Li5Ni3As4O16 (Pm)

The starting structure is that of Li5Mn3P4O16 (Pm), with Mn replaced by Ni, and P replaced by As.

VASP relaxed the atoms and the lattice in PBE+U, with PBE PAW potentials (Li_sv, O, Ni_pv, As), a 520 eV cutoff, Gaussian smearing of 0.05 eV, U = 6.2 eV on Ni d and 5×4×2 k-points along the computed cell's own vectors. r2SCAN was run once at that geometry, with no U, from the same starting spins. The spins are collinear and spin–orbit coupling is left out, so no moment has an orbital part. An atom's moment is the part within a sphere round it, so the atoms' moments needn't add up to the cell's. In a test, such moments on V to Ni lay typically 0.2 to 0.4 μB from measured ordered moments. In a test, a search of spin orders like the one below ended with antiparallel spins for three in four known antiferromagnets, and with parallel ones for seven in eight ferromagnets.

Computing times, on virtual CPUs of a shared Intel Xeon server
Method | k-points | Work | Runs | Total CPU time
PBE+U (VASP) | 5×4×2 | 1 cell of 28 atoms, relaxed | 14 | 9.1 h
r2SCAN (VASP) | 5×4×2 | 1 cell of 28 atoms, fixed geometry | 1 | 8 h
A total includes any relaxation, mostly from another method's geometry, and further runs for band edges, spin states, other properties or references, whose cells and meshes can differ.

In a metal, r2SCAN tends to overstate moments. The PBE+U formation energy is against the pure elements, each relaxed by the same method but with no U on Ni. It includes the fitted corrections of Wang et al. (2021) that the Materials Project uses: −0.687 eV for each O and −2.541 eV for each Ni. In a test on known compounds, such values lay typically 0.05 eV per atom from measured enthalpies, and over 0.18 in one case of ten. It doesn't show whether the crystal is stable against other compounds.

The crystal is monoclinic (Pm). Its 28-atom cell in POSCAR format:
Li5Ni3As4O16
1.0
4.9237 0 0.0074
0 5.9365 0
-0.1484 0 10.4902
Li O Ni As
5 16 3 4
Direct
0.991 0.7506 0.9917
0.991 0.2494 0.9917
0.5106 0.2534 0.5039
0.5106 0.7466 0.5039
0.0143 0.5 0.7276
0.8148 0.5 0.5542
0.7817 0.7226 0.3264
0.7817 0.2774 0.3264
0.7197 0 0.5968
0.7816 0 0.0943
0.7039 0.7311 0.8346
0.7039 0.2689 0.8346
0.7009 0.5 0.056
0.2809 0 0.9443
0.2769 0.2218 0.1722
0.2769 0.7782 0.1722
0.2034 0.5 0.907
0.2948 0.5 0.4025
0.2364 0.2172 0.6744
0.2364 0.7828 0.6744
0.204 0 0.4444
0.9997 0 0.2696
0.4883 0 0.7722
0.5012 0.5 0.227
0.9472 0.5 0.4045
0.547 0.5 0.9059
0.4353 0 0.0927
0.0655 0 0.5946

Spin moments in μB, in the same order of atoms:
PBE+U: 0.00 0.00 0.00 0.00 0.00 −0.03 0.02 0.02 0.02 0.02 −0.06 −0.06 −0.02 0.03 0.02 0.02 −0.01 0.02 −0.10 −0.10 0.01 1.79 1.63 1.78 0.01 0.01 0.01 0.01
r2SCAN: 0.00 0.00 0.00 0.00 0.00 0.00 0.06 0.06 0.04 0.03 −0.02 −0.02 0.02 0.06 0.05 0.05 0.00 0.03 −0.04 −0.04 0.04 1.65 1.30 1.62 0.01 0.01 0.01 0.01

Net spin moment of the 28-atom cell: PBE+U gives 5.00 μB, r2SCAN gives 5.00 μB
Formation energy: PBE+U gives −1.838 eV/atom
Volume: PBE+U gives 10.95 Å³ per atom

In PBE+U the state given has parallel spins, and no gap or one of under 0.1 eV. Its spins started with sizes of 3 μB on Ni. The crystal was first relaxed from a start with parallel spins, and two other patterns of signs were then tried at that geometry. The first state is the one given. The nearest other had antiparallel spins that don't cancel, with a net moment of 2.57 μB for this cell, and lay 6 meV per atom of Ni above it. So small a difference leaves the true order open. The relaxation kept the symmetry of the atoms and their starting spins. Any distortions of under 0.02 Å were then averaged out.